Monoclinic WTi3O8 from first principles

The starting structure is that of TiO2 (P4_2/mnm), with 1/4 of the Ti replaced by W in one ordered arrangement.

How was it computed?
Structure relaxed by PBE in the program VASP. Also run on that structure: SCAN (VASP). Relaxed separately: the machine-learned potential CHGNet 0.3.0.

Computing times, on virtual CPUs of a shared server
Method | k-points | One run
PBE (VASP) | 6×6×7 | 3.4 min on 8 CPUs
SCAN (VASP) | 6×6×7 | 7.1 min on 12 CPUs
CHGNet 0.3.0 | n/a | under 1 s on 1 CPU
One run is the wall time to compute the 12-atom cell from scratch, at fixed geometry with those k-points, plus any analysis of its bands, orbitals and charges, which differs between methods.

PBE often misses the gap of magnetic compounds like this one. The density of states is a broadened average over interpolated bands, and can be 20% or more from the value at the Fermi level itself. The spins were started parallel, and another order may lie lower. The k-mesh alone can make changes of about 3% in the density of states, so its trend here is hardly resolved.

Where are the atoms?
The crystal is monoclinic (C2/m). Its primitive cell in extended XYZ format, in Å:
12
Lattice="0.0859 -4.7193 -2.9615 0.0859 -4.7193 2.9615 -4.7078 0 0" pbc="T T T"
O -1.372 -1.422 0
O -0.872 -3.788 -1.51
O -3.664 -5.651 1.51
O -3.215 -3.285 0
O -1.321 -6.153 0
O -0.872 -3.788 1.51
O -3.664 -5.651 -1.51
O -3.164 -8.017 0
Ti -2.311 -2.36 -1.481
Ti 0.086 -4.719 0
Ti -2.311 -2.36 1.481
W 0 0 0

What does the calculation predict?
Method | Formation energy (eV/atom) | Spin moment per atom (μB) | Volume per atom (Å³) | Density of states within 0.4 eV of E_F (states/eV per atom)
PBE | −2.732 | 0.10 | 10.97 | 0.48
CHGNet 0.3.0 | n/a | n/a | 11.09 | n/a
SCAN | n/a | 0.16 | n/a | 0.38

It has no band gap in PBE, and the states at the Fermi level are mainly Ti d and W d.

What is known of its stability?
At 0 K, CHGNet 0.3.0 finds it unstable, with imaginary vibration at the zone centre (down to 115i cm⁻¹).